Computed properties of Pb2BiTaO6 (Amm2)

The starting structure is that of PbZrO3 (Amm2), with Zr replaced by equal parts of Bi and Ta in one ordered arrangement.

PBE: plane-wave DFT (VASP), gave the structure
HSE06@PBE: hybrid DFT (GPAW), at the PBE geometry
SevenNet-0: machine-learned potential, relaxed for itself

Computing times, on virtual CPUs of a shared server
Method | k-points | One run
PBE (VASP) | 3×5×5 | not given
r2SCAN+rVV10 (VASP) | 3×5×5 | not given
HSE06@PBE (GPAW) | 2×3×3 | 2.6 min on 4 CPUs
SevenNet-0 | n/a | under 1 s on 1 CPU
One run is the wall time to compute the 10-atom cell from scratch, at fixed geometry with those k-points, plus any analysis of its bands, orbitals and charges, which differs between methods.

A machine-learned potential finds that this structure, once disturbed, distorts and gains at least 15 meV per atom. The HSE06@PBE k-mesh misses a band edge, which was reached by a step of 0.71 eV along the PBE bands. Spin-orbit coupling is left out of the properties listed below, though the crystal holds Bi and Pb. In PBE, the valence edge lies off the points of symmetry and was only roughly located, which at times puts the hole mass 10% or more off.

Band gap (eV): PBE gives 1.84, HSE06@PBE gives 2.70
Formation energy (eV/atom): PBE gives −1.709, SevenNet-0 gives −1.741
Volume per atom (Å³): PBE gives 17.90, SevenNet-0 gives 17.74
Harmonic-mean electron mass (m_e): PBE gives 0.600
Harmonic-mean hole mass (m_e): PBE gives 0.67

In PBE the gap is indirect; the valence edge is mainly O p and Bi s.

At 0 K, SevenNet-0 finds it unstable against strain.

The crystal is orthorhombic (Amm2). Its primitive cell in POSCAR format:
Pb2BiTaO6
1.0
-8.1099 0 0
0 -3.1969 3.4529
0 3.1969 3.4529
O Ta Pb Bi
6 1 2 1
Direct
0 0.0818 0.544
0 0.544 0.0818
0.782 0.5844 0.5844
0.5 0.0231 0.5927
0.5 0.5927 0.0231
0.218 0.5844 0.5844
0 0.4733 0.4733
0.7335 0.9153 0.9153
0.2665 0.9153 0.9153
0.5 0.4996 0.4996

Ta has 4 O at 1.85 to 1.93 Å; Bi has 6 O at 2.25 to 2.53 Å; Pb has 5 O at 2.32 to 2.85 Å.